Relaxed structures from a DFT study of N on O's site in Ga2O3 (C2/m)

They can include metastable forms and reference structures, such as a clean host or a free molecule. Learned potentials proposed many of the starting structures, and made any amorphous part.

A periodic cell (Ga32NO47, charge -1), relaxed in r2SCAN:
80
Lattice="7.5168 1.5199 -5.6385 -6.1282 7.5993 -0.0024 4.7396 7.5993 5.6432" pbc="T T T"
O 3.418 6.068 -5.296
Ga 5.318 3.03 -4.596
Ga 5.32 6.062 -4.614
O 7.228 3.025 -4.297
O 1.097 7.614 -4.295
Ga 8.225 4.538 -3.981
Ga 2.092 6.103 -3.975
Ga 2.148 9.12 -3.901
O 4.987 7.571 -3.474
O 4.952 1.515 -3.439
O 4.964 4.549 -3.442
O 2.557 3.041 -2.209
O 2.592 6.055 -2.21
O 8.676 7.604 -2.213
N 2.779 9.123 -2.185
O 2.575 12.189 -2.214
Ga 5.432 4.567 -1.664
Ga -0.692 6.081 -1.674
Ga 5.354 7.613 -1.679
Ga -0.675 9.12 -1.673
Ga 5.352 10.612 -1.68
O 0.301 4.56 -1.378
O 6.404 6.101 -1.386
O 0.304 7.592 -1.38
O 6.389 9.114 -1.381
O 0.298 10.65 -1.374
O 6.395 12.13 -1.378
Ga 2.213 1.515 -1.053
Ga 8.317 6.083 -1.052
Ga 2.251 7.645 -1.1
Ga 2.242 10.597 -1.099
Ga 2.211 4.566 -1.042
Ga 8.302 9.113 -1.049
O 4.099 4.55 -0.353
O -2.033 6.066 -0.378
O -2.025 9.116 -0.38
O 10.204 9.12 -0.356
O 4.089 13.696 -0.361
O 4.123 7.563 -0.283
O 4.12 10.68 -0.287
O 2.042 3.035 0.344
O 2.035 6.078 0.346
O -4.09 7.595 0.318
O 2.035 12.167 0.339
O 8.152 7.603 0.351
O 2.04 9.119 0.415
O 8.153 10.633 0.359
Ga -2.217 7.592 1.026
Ga -2.192 10.645 1.024
Ga 3.922 12.163 1.041
Ga 3.93 15.202 1.034
Ga 3.919 6.085 1.058
Ga 3.9 9.125 1.073
O -0.285 4.542 1.349
O 5.836 6.065 1.387
O -0.308 7.591 1.361
O 5.818 9.127 1.389
O -0.291 10.643 1.37
O 5.831 12.18 1.393
Ga 0.695 6.073 1.647
Ga 6.811 7.6 1.651
Ga 0.685 9.111 1.67
Ga 6.816 10.65 1.662
Ga 0.721 12.152 1.655
O 3.56 4.559 2.199
O 3.566 7.596 2.237
O -2.525 9.135 2.164
O 3.553 10.657 2.23
O 3.561 13.684 2.197
O 1.151 9.112 3.446
O 1.162 12.144 3.437
O 1.168 15.193 3.419
Ga 4.045 7.592 4.005
Ga 4.042 10.639 3.991
Ga -2.095 12.142 3.97
O 5.04 9.118 4.261
O -1.092 13.662 4.256
Ga 0.79 10.627 4.597
Ga 0.815 13.675 4.589
O 2.698 10.631 5.285

A periodic cell (Ga32NO47, charge +1), relaxed in r2SCAN:
80
Lattice="7.5168 1.5199 -5.6385 -6.1282 7.5993 -0.0024 4.7396 7.5993 5.6432" pbc="T T T"
O 3.469 6.102 -5.24
Ga 5.369 5.904 -4.784
Ga 5.3 2.983 -4.593
O 7.215 3.02 -4.282
O 1.067 7.551 -4.309
Ga 2.058 9.077 -4.068
Ga 8.223 4.542 -3.987
Ga 2.09 6.056 -3.963
O 4.974 4.554 -3.472
O 4.943 1.492 -3.431
O 4.298 8.3 -2.895
N 2.9 8.897 -2.374
O 2.564 3.031 -2.226
O 2.577 6.007 -2.197
O 8.7 7.588 -2.216
O 2.565 12.161 -2.218
Ga 5.454 4.551 -1.689
Ga -0.692 9.116 -1.668
Ga 5.455 10.661 -1.679
Ga -0.721 6.081 -1.628
O 6.39 6.134 -1.471
Ga 5.407 7.672 -1.471
O 0.376 10.614 -1.462
O 0.305 7.595 -1.372
O 6.44 12.182 -1.358
O 0.265 4.552 -1.344
O 6.463 9.151 -1.348
Ga 2.221 1.523 -1.082
Ga 8.328 6.082 -1.054
Ga 2.227 7.532 -1.056
Ga 8.363 9.111 -1.068
Ga 2.296 10.625 -1.07
Ga 2.197 4.528 -1.044
O 4.122 4.556 -0.371
O -2.023 9.148 -0.365
O 4.126 10.625 -0.356
O 4.087 13.668 -0.354
O 10.219 9.103 -0.346
O -2.027 6.075 -0.206
O 4.078 7.563 -0.223
O 2.031 3.05 0.339
O -4.092 7.62 0.299
O 8.161 7.584 0.347
O 2.019 9.104 0.293
O 8.176 10.642 0.341
O 2.046 12.163 0.327
O 2.018 6.059 0.357
Ga -2.176 10.712 1.017
Ga 3.929 12.161 1.038
Ga 3.924 6.087 1.095
Ga -2.28 7.734 1.066
Ga 3.905 9.102 1.08
Ga 3.9 15.163 1.056
O -0.263 10.657 1.34
O -0.341 4.555 1.411
O 5.854 6.072 1.373
O -0.387 7.575 1.434
O 5.829 9.096 1.39
O 5.829 12.143 1.38
Ga 0.676 9.103 1.617
Ga 6.831 10.622 1.64
Ga 0.685 6.077 1.658
Ga 6.852 7.588 1.683
Ga 0.741 12.162 1.669
O 3.568 4.584 2.214
O 3.52 7.602 2.246
O -2.535 9.259 2.193
O 3.535 10.636 2.179
O 3.547 13.657 2.237
O 1.165 9.103 3.391
O 1.237 15.176 3.441
O 1.208 12.162 3.457
Ga 4.072 10.618 3.922
Ga 4.04 7.592 3.994
Ga -2.091 12.169 3.986
O 5.054 9.106 4.249
O -1.076 13.68 4.263
Ga 0.814 10.606 4.546
Ga 0.816 13.678 4.607
O 2.713 10.572 5.217

A periodic cell (Ga32NO47, charge +3), relaxed in r2SCAN:
80
Lattice="7.5168 1.5199 -5.6385 -6.1282 7.5993 -0.0024 4.7396 7.5993 5.6432" pbc="T T T"
O 3.394 6.092 -5.306
Ga 5.228 3.047 -4.585
Ga 5.255 6.053 -4.607
O 7.112 3.078 -4.412
Ga 2.098 9.265 -4.177
O 1.153 7.712 -4.124
Ga 2.119 6.142 -3.948
O 4.936 1.548 -3.376
O 4.898 4.559 -3.425
O 4.873 7.573 -3.437
O 4.591 10.383 -3.154
N 3.178 10.239 -2.764
O 2.746 11.617 -2.543
O 2.622 3.009 -2.218
O 2.544 6.095 -2.154
O 8.724 7.564 -2.136
Ga 5.467 4.537 -1.694
Ga 5.412 7.55 -1.68
Ga 5.404 13.649 -1.655
Ga -0.668 6.056 -1.646
Ga -0.691 9.115 -1.621
Ga 5.475 10.577 -1.452
O 6.485 6.049 -1.409
O 6.445 9.049 -1.359
O 0.387 10.614 -1.425
O 6.417 12.122 -1.411
O 0.303 4.518 -1.34
O 0.332 7.605 -1.341
Ga 2.213 1.489 -1.109
Ga 2.217 4.51 -1.099
Ga 8.353 9.136 -1.021
Ga 8.288 6.243 -0.813
Ga 2.142 7.409 -0.822
Ga 2.183 10.674 -0.806
O 4.118 4.572 -0.385
O -2.022 6.051 -0.367
O 4.044 7.637 -0.394
O 10.212 9.09 -0.317
O 4.063 13.635 -0.349
O -1.999 9.113 -0.249
O 4.073 10.663 -0.248
O -4.055 7.589 0.249
O 2.062 3.002 0.303
O 2.006 9.084 0.302
O 8.137 10.638 0.336
O 1.995 12.208 0.334
O 8.166 7.653 0.448
O 2.014 6.004 0.455
Ga -2.195 10.712 0.925
Ga -2.208 7.487 0.976
Ga 3.922 6.057 1.093
Ga 3.937 9.12 1.106
Ga 3.97 12.19 1.117
Ga 3.959 15.259 1.124
O 5.816 6.098 1.346
Ga 0.607 3.054 1.429
O -0.35 4.573 1.443
O -0.343 7.588 1.448
O 5.822 9.155 1.376
O -0.325 10.607 1.367
O 5.865 12.205 1.408
Ga 6.788 7.629 1.697
Ga 0.679 9.098 1.691
Ga 6.839 10.667 1.673
Ga 0.639 12.162 1.679
Ga 0.665 6.064 1.763
O 3.566 4.498 2.197
O 3.539 7.59 2.201
O 3.503 10.656 2.215
O 3.616 13.711 2.222
O 1.2 9.105 3.436
O 1.161 12.148 3.417
O 1.214 15.177 3.422
Ga 4.009 7.585 3.989
Ga 4 10.617 3.981
O 5.033 9.103 4.224
O -1.126 13.657 4.274
Ga 0.813 10.642 4.583
Ga 0.801 13.655 4.553
O 2.67 10.656 5.286

A periodic cell (Ga32NO47, atomic moments summing to 0.7 μB), relaxed in r2SCAN:
80
Lattice="7.5168 1.5199 -5.6385 -6.1282 7.5993 -0.0024 4.7396 7.5993 5.6432" pbc="T T T"
O 3.429 6.084 -5.298
Ga 5.304 3.04 -4.602
Ga 5.309 6.081 -4.6
O 7.21 3.05 -4.32
O 1.086 7.588 -4.323
Ga 2.083 9.12 -4.062
Ga 8.211 4.558 -3.987
Ga 2.092 6.084 -3.987
O 4.955 1.515 -3.443
O 4.949 4.561 -3.442
O 4.937 7.609 -3.432
O 2.577 3.033 -2.218
O 2.576 6.045 -2.216
O 8.699 7.605 -2.217
N 2.502 9.114 -2.238
O 2.575 12.182 -2.223
Ga 5.424 4.549 -1.668
Ga -0.692 6.07 -1.672
Ga 5.45 7.588 -1.661
Ga -0.696 9.11 -1.67
Ga 5.451 10.639 -1.662
O 0.302 4.55 -1.374
O 6.432 6.064 -1.381
O 0.304 7.591 -1.382
O 6.437 9.113 -1.379
O 0.3 10.631 -1.38
O 6.433 12.163 -1.379
Ga 2.215 1.513 -1.074
Ga 2.209 4.545 -1.051
Ga 8.341 6.084 -1.06
Ga 2.227 7.572 -1.053
Ga 8.341 9.12 -1.051
Ga 2.225 10.657 -1.055
O 4.095 4.548 -0.355
O -2.03 6.074 -0.362
O 4.114 7.591 -0.354
O -2.031 9.117 -0.36
O 10.22 9.116 -0.36
O 4.114 10.636 -0.354
O 4.091 13.675 -0.362
O 2.036 3.027 0.345
O 2.044 6.072 0.345
O -4.078 7.596 0.303
O 8.167 7.595 0.34
O 8.162 10.638 0.348
O 2.044 12.154 0.341
O 2.044 9.115 0.368
Ga 3.931 6.071 1.044
Ga -2.203 7.595 1.028
Ga 3.922 9.117 1.045
Ga -2.21 10.629 1.04
Ga 3.93 12.156 1.041
Ga 3.92 15.192 1.038
O -0.302 4.564 1.365
O 5.838 6.071 1.36
O -0.301 7.598 1.36
O 5.831 9.116 1.364
O -0.304 10.632 1.368
O 5.834 12.162 1.367
Ga 0.7 6.081 1.648
Ga 6.828 7.595 1.643
Ga 0.703 12.149 1.645
Ga 0.702 9.115 1.655
Ga 6.823 10.639 1.654
O 3.563 4.552 2.199
O 3.564 7.591 2.198
O -2.581 9.101 2.208
O 3.569 10.639 2.203
O 3.561 13.673 2.199
O 1.178 9.12 3.43
O 1.185 12.152 3.419
O 1.195 15.192 3.409
Ga 4.04 7.593 3.972
Ga 4.043 10.631 3.981
Ga -2.089 12.157 3.971
O -1.084 13.675 4.245
O 5.044 9.111 4.251
Ga 0.82 10.64 4.586
Ga 0.825 13.674 4.567
O 2.7 10.641 5.28

A periodic cell (Ga32NO47, charge +2, atomic moments summing to 0.7 μB), relaxed in r2SCAN:
80
Lattice="7.5168 1.5199 -5.6385 -6.1282 7.5993 -0.0024 4.7396 7.5993 5.6432" pbc="T T T"
O 3.477 6.117 -5.238
Ga 5.379 5.908 -4.791
Ga 5.307 2.993 -4.595
O 1.079 7.561 -4.285
O 7.234 3.014 -4.231
Ga 2.074 9.085 -4.179
Ga 2.101 6.05 -3.962
Ga 8.237 4.545 -3.949
O 4.966 4.56 -3.478
O 4.939 1.508 -3.436
O 4.363 8.134 -2.965
N 3.097 8.581 -2.584
O 2.566 3.032 -2.231
O 2.563 6 -2.186
O 8.704 7.608 -2.212
O 2.549 12.151 -2.165
Ga 5.403 4.575 -1.692
Ga -0.679 9.128 -1.685
Ga 5.413 10.667 -1.694
Ga -0.683 6.095 -1.63
O 6.404 6.115 -1.442
O 0.347 7.621 -1.397
Ga 5.455 7.652 -1.408
O 6.448 9.163 -1.379
O 0.339 10.65 -1.438
O 6.424 12.169 -1.371
O 0.268 4.548 -1.347
Ga 2.222 1.522 -1.11
Ga 8.361 9.13 -1.061
Ga 2.188 4.512 -1.036
Ga 8.34 6.124 -1.049
Ga 2.232 7.502 -1.002
Ga 2.14 10.799 -0.848
O 4.1 4.561 -0.355
O -2.013 9.154 -0.388
O 4.044 10.592 -0.41
O 10.227 9.112 -0.339
O 4.083 13.67 -0.335
O -2 6.075 -0.226
O 4.072 7.569 -0.223
O -4.057 7.617 0.253
O 8.157 7.601 0.342
O 2.001 9.13 0.255
O 8.175 10.646 0.334
O 2.025 3.04 0.35
O 2.014 6.059 0.37
O 2.026 12.225 0.412
Ga -2.221 7.73 0.971
Ga -2.194 10.695 1.025
Ga 3.903 6.079 1.118
Ga 3.911 9.114 1.073
Ga 3.943 12.195 1.08
Ga 3.904 15.185 1.06
O -0.274 10.654 1.344
O -0.336 4.55 1.429
O 5.824 6.093 1.385
O -0.362 7.579 1.409
O 5.828 9.103 1.364
O 5.836 12.143 1.362
Ga 0.678 9.108 1.632
Ga 6.836 10.621 1.636
Ga 0.68 6.073 1.67
Ga 6.85 7.597 1.676
Ga 0.676 12.181 1.719
O 3.557 4.566 2.23
O 3.496 7.617 2.235
O -2.569 9.193 2.168
O 3.547 10.645 2.169
O 3.564 13.686 2.247
O 1.18 9.112 3.394
O 1.243 15.176 3.421
O 1.202 12.156 3.474
Ga 4.068 10.616 3.924
Ga 4.029 7.595 3.98
Ga -2.094 12.17 4.003
O 5.05 9.102 4.252
O -1.082 13.686 4.27
Ga 0.802 10.603 4.559
Ga 0.823 13.678 4.588
O 2.717 10.572 5.224

A periodic cell (Ga32NO47, charge +5), relaxed in r2SCAN:
80
Lattice="7.5168 1.5199 -5.6385 -6.1282 7.5993 -0.0024 4.7396 7.5993 5.6432" pbc="T T T"
O 3.443 6.12 -5.346
Ga 1.651 9.207 -5.047
Ga 5.365 5.944 -4.72
Ga 5.19 3.056 -4.532
Ga 1.989 6.169 -4.263
O 7.099 3.034 -4.165
O 1.008 7.686 -4.242
Ga 8.19 4.474 -3.877
O 4.792 1.512 -3.428
O 4.833 4.608 -3.441
O 4.734 7.604 -3.385
N 3.724 7.862 -2.721
O 2.935 6.833 -2.516
O 2.458 3.012 -2.181
O 8.815 7.628 -2.187
O 2.638 12.127 -2.153
Ga 5.399 4.619 -1.696
Ga -0.667 9.154 -1.726
Ga -0.7 6.075 -1.631
Ga 5.398 10.594 -1.65
Ga 5.426 13.682 -1.626
O 0.351 7.61 -1.461
O 0.311 4.549 -1.359
O 6.488 6.085 -1.428
O 6.449 9.086 -1.42
O 0.317 10.686 -1.439
O 6.388 12.14 -1.337
Ga 8.414 6.098 -1.08
Ga 8.342 9.174 -1.061
Ga 2.282 1.488 -1.049
Ga 2.116 4.349 -0.841
Ga 2.113 10.839 -0.845
Ga 2.039 7.557 -0.696
Ga 5.837 7.573 -0.613
O 4.018 4.626 -0.407
O -1.978 9.17 -0.373
O 4.037 10.595 -0.358
O 4.014 7.628 -0.293
O 10.248 9.126 -0.3
O 4.1 13.684 -0.293
O -1.983 6.074 -0.241
O 1.954 5.991 0.333
O -4.057 7.585 0.304
O 8.074 7.617 0.303
O 1.958 9.184 0.271
O 8.127 10.659 0.332
O 2.02 2.943 0.441
O 2.036 12.229 0.439
Ga -2.13 7.714 0.934
Ga 3.901 9.174 1.047
Ga 3.87 6.053 1.06
Ga -2.187 10.629 1.104
Ga 3.912 12.197 1.135
Ga 3.847 15.193 1.083
O 5.83 6.246 1.244
O -0.269 7.587 1.348
O 5.858 9.063 1.301
O -0.294 10.696 1.334
O -0.318 4.507 1.445
O 5.833 12.217 1.499
Ga 0.642 9.158 1.683
Ga 6.812 10.656 1.657
Ga 0.631 12.253 1.657
Ga 0.632 6.039 1.757
Ga 6.97 7.652 1.812
O 3.406 7.62 2.105
O 3.616 4.579 2.22
O -2.524 9.082 2.199
O 3.632 10.626 2.239
O 3.501 13.702 2.263
O 1.216 9.134 3.409
O 1.11 12.198 3.411
O 1.313 15.174 3.506
Ga 3.835 7.558 3.826
Ga 4.081 10.573 4.017
O -1.143 13.763 4.343
O 4.993 8.956 4.415
Ga 0.788 10.637 4.531
Ga 0.864 13.665 4.589
O 2.685 10.618 5.247

A periodic cell (Ga32NO47, charge +4, atomic moments summing to 0.8 μB), relaxed in r2SCAN:
80
Lattice="7.5168 1.5199 -5.6385 -6.1282 7.5993 -0.0024 4.7396 7.5993 5.6432" pbc="T T T"
O 3.443 6.139 -5.317
Ga 1.677 9.195 -5.034
Ga 5.342 5.995 -4.677
Ga 5.224 3.069 -4.531
O 0.985 7.687 -4.266
O 7.131 3.031 -4.157
Ga 1.992 6.182 -4.202
Ga 8.196 4.489 -3.866
O 4.843 1.544 -3.406
O 4.867 4.613 -3.418
O 4.781 7.662 -3.26
N 3.43 7.919 -2.949
O 2.88 6.74 -2.501
O 2.521 3.039 -2.16
O 8.763 7.629 -2.172
O 2.602 12.153 -2.127
Ga 5.405 4.569 -1.667
Ga -0.65 9.132 -1.697
Ga -0.678 6.071 -1.61
Ga 5.415 10.674 -1.641
Ga 5.411 13.716 -1.623
O 6.458 6.06 -1.355
O 0.37 7.602 -1.429
Ga 5.536 7.604 -1.431
O 6.441 9.157 -1.357
O 0.334 10.661 -1.407
O 0.325 4.539 -1.349
O 6.409 12.192 -1.331
Ga 2.302 1.459 -1.122
Ga 8.384 6.123 -1.017
Ga 8.34 9.154 -1.01
Ga 2.128 4.338 -0.818
Ga 2.129 10.836 -0.828
Ga 2.1 7.541 -0.741
O 4.039 4.586 -0.378
O -1.981 9.139 -0.367
O 4.044 10.601 -0.365
O 4.043 7.624 -0.341
O 10.263 9.155 -0.313
O 4.098 13.672 -0.288
O -1.98 6.081 -0.25
O -4.043 7.594 0.244
O 1.99 5.988 0.327
O 8.153 7.624 0.342
O 1.982 9.162 0.272
O 8.14 10.671 0.358
O 2.023 2.94 0.457
O 2.034 12.222 0.462
Ga 3.945 6.041 1.044
Ga -2.162 7.682 0.973
Ga 3.958 9.164 1.031
Ga -2.192 10.62 1.111
Ga 3.921 12.197 1.15
Ga 3.83 15.2 1.12
O 5.81 6.119 1.386
O -0.279 7.568 1.381
O 5.835 9.144 1.414
O -0.292 10.649 1.364
O -0.319 4.527 1.464
O 5.836 12.216 1.492
Ga 0.684 6.039 1.734
Ga 6.839 7.623 1.661
Ga 0.672 9.122 1.695
Ga 6.835 10.676 1.689
Ga 0.65 12.19 1.708
O 3.433 7.609 2.082
O 3.577 4.571 2.227
O -2.546 9.084 2.218
O 3.601 10.622 2.238
O 3.542 13.692 2.287
O 1.211 9.122 3.439
O 1.177 12.165 3.449
O 1.264 15.166 3.389
Ga 3.854 7.585 3.815
Ga 4.067 10.582 4.017
O -1.139 13.778 4.342
O 5.002 8.981 4.407
Ga 0.872 13.681 4.543
Ga 0.81 10.638 4.574
O 2.704 10.636 5.287

A periodic cell (Ga32NO47, charge -1), relaxed in r2SCAN:
80
Lattice="7.5168 1.5199 -5.6385 -6.1282 7.5993 -0.0024 4.7396 7.5993 5.6432" pbc="T T T"
O 3.425 6.044 -5.269
Ga 5.314 3.043 -4.593
Ga 5.318 6.081 -4.596
O 7.202 3.041 -4.243
O 1.07 7.593 -4.248
Ga 8.229 4.542 -3.977
Ga 2.083 6.083 -3.982
Ga 2.136 9.116 -4.031
O 4.948 1.521 -3.446
O 4.945 4.559 -3.432
O 4.983 7.57 -3.41
O 2.559 3.013 -2.185
O 2.559 6.069 -2.206
O 8.685 7.604 -2.215
O 2.537 9.115 -2.208
O 2.575 12.158 -2.203
Ga 5.428 4.558 -1.663
Ga -0.702 6.069 -1.677
Ga -0.691 9.123 -1.68
Ga 5.44 10.639 -1.65
Ga 5.436 7.592 -1.649
O 0.305 4.551 -1.393
O 6.434 6.071 -1.363
O 0.292 7.593 -1.385
O 6.429 9.116 -1.359
O 0.305 10.647 -1.38
O 6.423 12.165 -1.352
Ga 8.34 6.081 -1.052
Ga 2.2 7.599 -1.062
Ga 2.206 10.632 -1.056
Ga 2.206 1.463 -0.998
Ga 2.205 4.546 -1.043
Ga 8.34 9.126 -1.049
O 4.095 4.58 -0.36
O -1.984 6.018 -0.353
O 4.089 7.604 -0.354
O 10.22 9.12 -0.359
O -1.98 9.182 -0.359
O 4.092 10.634 -0.353
O 4.094 13.675 -0.364
O 2.023 6.09 0.35
N -4.065 7.602 0.313
O 8.169 7.601 0.337
O 2.04 3.074 0.362
O 2.023 9.117 0.357
O 8.161 10.634 0.362
O 2.035 12.162 0.353
Ga 3.917 6.085 1.042
Ga -2.273 7.602 1.044
Ga -2.195 10.64 1.029
Ga 3.923 12.154 1.036
Ga 3.922 15.197 1.045
Ga 3.911 9.121 1.052
O -0.288 4.544 1.382
O 5.83 6.092 1.358
O -0.33 7.605 1.374
O 5.824 9.127 1.36
O -0.284 10.668 1.384
O 5.829 12.149 1.382
Ga 0.676 6.086 1.649
Ga 6.834 7.611 1.651
Ga 0.676 9.123 1.656
Ga 6.837 10.634 1.687
Ga 0.714 12.185 1.683
O 3.563 4.564 2.192
O 3.555 7.602 2.202
O -2.529 9.155 2.225
O 3.544 10.645 2.201
O 3.563 13.667 2.192
O 1.157 9.131 3.433
O 1.238 15.198 3.38
O 1.164 12.189 3.46
Ga 4.044 7.598 3.978
Ga 4.031 10.641 3.974
Ga -2.093 12.154 3.96
O 5.024 9.127 4.222
O -1.105 13.67 4.227
Ga 0.815 10.657 4.603
Ga 0.816 13.735 4.651
O 2.704 10.627 5.286

A periodic cell (Ga32NO47, charge +1, atomic moments summing to 1.5 μB), relaxed in r2SCAN:
80
Lattice="7.5168 1.5199 -5.6385 -6.1282 7.5993 -0.0024 4.7396 7.5993 5.6432" pbc="T T T"
O 3.423 6.115 -5.312
Ga 5.278 3.049 -4.591
Ga 5.316 6.078 -4.61
O 7.168 3.07 -4.234
O 1.044 7.585 -4.233
Ga 8.216 4.562 -3.979
Ga 2.097 6.096 -3.982
Ga 1.94 9.128 -3.854
O 4.953 7.627 -3.471
O 4.927 1.52 -3.433
O 4.921 4.581 -3.445
O 2.588 3.085 -2.241
O 2.575 6.104 -2.208
O 8.711 7.594 -2.196
O 2.572 12.155 -2.211
O 2.551 9.126 -2.149
Ga 5.418 4.566 -1.676
Ga -0.677 6.076 -1.687
Ga 5.413 7.605 -1.671
Ga -0.692 9.118 -1.673
Ga 5.41 10.631 -1.674
O 0.311 4.557 -1.377
O 6.417 6.087 -1.396
O 0.298 7.6 -1.365
O 6.421 9.119 -1.396
O 0.287 10.644 -1.376
O 6.421 12.148 -1.399
Ga 2.243 1.592 -1.143
Ga 2.217 4.59 -1.054
Ga 8.333 6.076 -1.052
Ga 8.332 9.113 -1.051
Ga 2.208 7.601 -1.015
Ga 2.2 10.652 -1.023
O 4.093 4.55 -0.352
O -2.036 6.095 -0.383
O -2.051 9.095 -0.375
O 4.09 13.682 -0.353
O 4.102 7.6 -0.344
O 10.221 9.121 -0.344
O 4.099 10.643 -0.349
O 2.036 3.009 0.338
O 8.153 7.599 0.349
O 8.156 10.645 0.34
O 2.036 12.158 0.344
O 2.053 6.073 0.355
O 2.051 9.126 0.372
N -4.16 7.584 0.5
Ga -2.077 7.594 1.019
Ga -2.209 10.642 1.037
Ga 3.926 12.159 1.044
Ga 3.894 15.192 1.044
Ga 3.934 6.082 1.051
Ga 3.935 9.124 1.052
O -0.294 4.566 1.365
O 5.837 6.074 1.385
O -0.235 7.592 1.372
O 5.84 9.126 1.39
O -0.306 10.616 1.364
O 5.834 12.184 1.365
Ga 6.818 10.662 1.633
Ga 0.689 12.14 1.626
Ga 0.739 6.059 1.674
Ga 6.823 7.6 1.652
Ga 0.733 9.127 1.676
O 3.57 4.558 2.208
O 3.582 7.599 2.216
O -2.567 9.085 2.167
O 3.587 10.638 2.216
O 3.531 13.671 2.204
O 1.196 9.109 3.441
O 1.191 12.115 3.394
O 1.163 15.202 3.448
Ga 4.041 7.594 3.992
Ga 4.05 10.633 3.991
Ga -2.09 12.158 3.984
O 5.067 9.107 4.299
O -1.062 13.681 4.287
Ga 0.86 13.611 4.495
Ga 0.812 10.617 4.581
O 2.7 10.65 5.283

A periodic cell (Ga32NO47, atomic moments summing to 0.8 μB), relaxed in r2SCAN:
80
Lattice="7.5168 1.5199 -5.6385 -6.1282 7.5993 -0.0024 4.7396 7.5993 5.6432" pbc="T T T"
O 3.42 6.055 -5.285
Ga 5.294 3.045 -4.59
Ga 5.313 6.073 -4.603
O 7.186 3.053 -4.235
O 1.052 7.586 -4.235
Ga 8.216 4.556 -3.974
Ga 2.083 6.084 -3.98
Ga 2.057 9.117 -3.971
O 4.951 7.62 -3.463
O 4.928 1.52 -3.438
O 4.934 4.569 -3.433
O 2.568 3.042 -2.196
O 2.569 6.083 -2.207
O 8.697 7.599 -2.201
O 2.544 9.121 -2.197
O 2.573 12.161 -2.204
Ga 5.422 4.563 -1.665
Ga -0.692 6.072 -1.681
Ga 5.416 7.604 -1.675
Ga -0.686 9.121 -1.682
Ga 5.416 10.63 -1.676
O 0.304 4.554 -1.382
O 6.42 6.087 -1.391
O 0.294 7.595 -1.375
O 6.42 9.117 -1.384
O 0.297 10.647 -1.377
O 6.411 12.15 -1.383
Ga 2.219 1.528 -1.027
Ga 2.21 4.566 -1.043
Ga 8.329 6.081 -1.043
Ga 2.201 7.6 -1.046
Ga 8.328 9.118 -1.042
Ga 2.202 10.642 -1.046
O 4.097 4.567 -0.352
O -2.007 6.062 -0.357
O 4.092 7.605 -0.359
O -2.001 9.136 -0.358
O 4.091 10.639 -0.359
O 4.089 13.678 -0.354
O 10.215 9.119 -0.347
N -4.145 7.591 0.32
O 2.039 3.059 0.36
O 2.039 6.082 0.35
O 8.152 7.6 0.353
O 2.036 9.123 0.354
O 8.153 10.636 0.357
O 2.029 12.161 0.351
Ga 3.925 6.085 1.044
Ga -2.142 7.601 1
Ga 3.923 9.125 1.045
Ga -2.198 10.646 1.036
Ga 3.918 12.156 1.04
Ga 3.903 15.193 1.048
O -0.298 4.559 1.379
O 5.832 6.088 1.37
O -0.269 7.6 1.374
O 5.828 9.127 1.376
O -0.293 10.648 1.383
O 5.825 12.161 1.38
Ga 0.713 6.071 1.663
Ga 6.825 7.608 1.67
Ga 0.71 9.131 1.666
Ga 6.827 10.645 1.675
Ga 0.704 12.172 1.67
O 3.565 4.562 2.2
O 3.558 7.604 2.2
O -2.561 9.102 2.176
O 3.559 10.64 2.207
O 3.537 13.668 2.203
O 1.173 9.119 3.441
O 1.169 12.158 3.445
O 1.197 15.199 3.434
Ga 4.023 7.597 3.976
Ga 4.038 10.636 3.981
Ga -2.1 12.154 3.973
O 5.035 9.111 4.264
O -1.103 13.678 4.256
Ga 0.805 10.635 4.599
Ga 0.82 13.67 4.613
O 2.702 10.636 5.286

A periodic cell (Ga32NO47, charge -1), relaxed in r2SCAN:
80
Lattice="7.5168 1.5199 -5.6385 -6.1282 7.5993 -0.0024 4.7396 7.5993 5.6432" pbc="T T T"
O 3.416 6.084 -5.294
Ga 5.307 3.046 -4.595
Ga 5.306 6.088 -4.588
O 7.216 3.047 -4.258
O 1.091 7.602 -4.279
Ga 8.217 4.57 -3.976
Ga 2.085 6.078 -3.987
Ga 2.088 9.124 -3.982
O 4.96 1.52 -3.433
O 4.958 4.564 -3.431
O 4.915 7.582 -3.438
O 2.557 3.035 -2.212
O 2.544 6.066 -2.212
O 8.786 7.568 -2.211
O 2.546 9.114 -2.209
O 2.555 12.161 -2.206
Ga 5.429 4.561 -1.66
Ga -0.702 6.07 -1.658
Ga 5.476 7.644 -1.65
Ga -0.701 9.113 -1.66
Ga 5.479 10.596 -1.652
O 0.289 4.546 -1.375
O 6.43 6.065 -1.379
O 0.299 7.591 -1.397
N 6.47 9.119 -1.354
O 0.294 10.635 -1.373
O 6.431 12.178 -1.391
Ga 2.2 1.516 -1.055
Ga 8.298 9.12 -1.067
Ga 2.197 4.551 -1.05
Ga 8.333 6.084 -1.04
Ga 2.205 7.589 -1.048
Ga 2.209 10.637 -1.049
O 4.087 4.55 -0.36
O -2.037 6.086 -0.355
O 4.071 7.572 -0.357
O -2.04 9.119 -0.36
O 4.075 10.655 -0.356
O 10.201 9.12 -0.348
O 4.102 13.668 -0.35
O 2.023 3.041 0.344
O -4.1 7.601 0.346
O 2.028 9.115 0.347
O 2.022 6.066 0.351
O 8.184 7.555 0.385
O 8.186 10.681 0.381
O 2.025 12.157 0.355
Ga 3.914 6.084 1.034
Ga 3.924 9.116 1.018
Ga -2.212 10.633 1.042
Ga 3.921 12.149 1.032
Ga 3.917 15.193 1.047
Ga -2.214 7.602 1.082
O -0.284 7.604 1.329
O -0.298 4.573 1.381
O 5.823 6.075 1.375
O -0.297 10.633 1.376
O 5.831 12.155 1.37
O 5.808 9.116 1.458
Ga 6.822 7.597 1.649
Ga 6.827 10.632 1.648
Ga 0.705 6.089 1.686
Ga 0.712 9.118 1.683
Ga 0.696 12.157 1.663
O 3.567 4.561 2.191
O 3.554 7.6 2.196
O -2.6 9.142 2.197
O 3.565 10.637 2.196
O 3.582 13.666 2.209
O 1.269 9.155 3.427
O 1.182 12.167 3.433
O 1.171 15.194 3.43
Ga 4.009 7.599 3.972
Ga 4.027 10.628 3.968
Ga -2.1 12.156 3.965
O 5.02 9.11 4.289
O -1.103 13.685 4.255
Ga 0.815 10.639 4.595
Ga 0.812 13.681 4.593
O 2.713 10.659 5.294
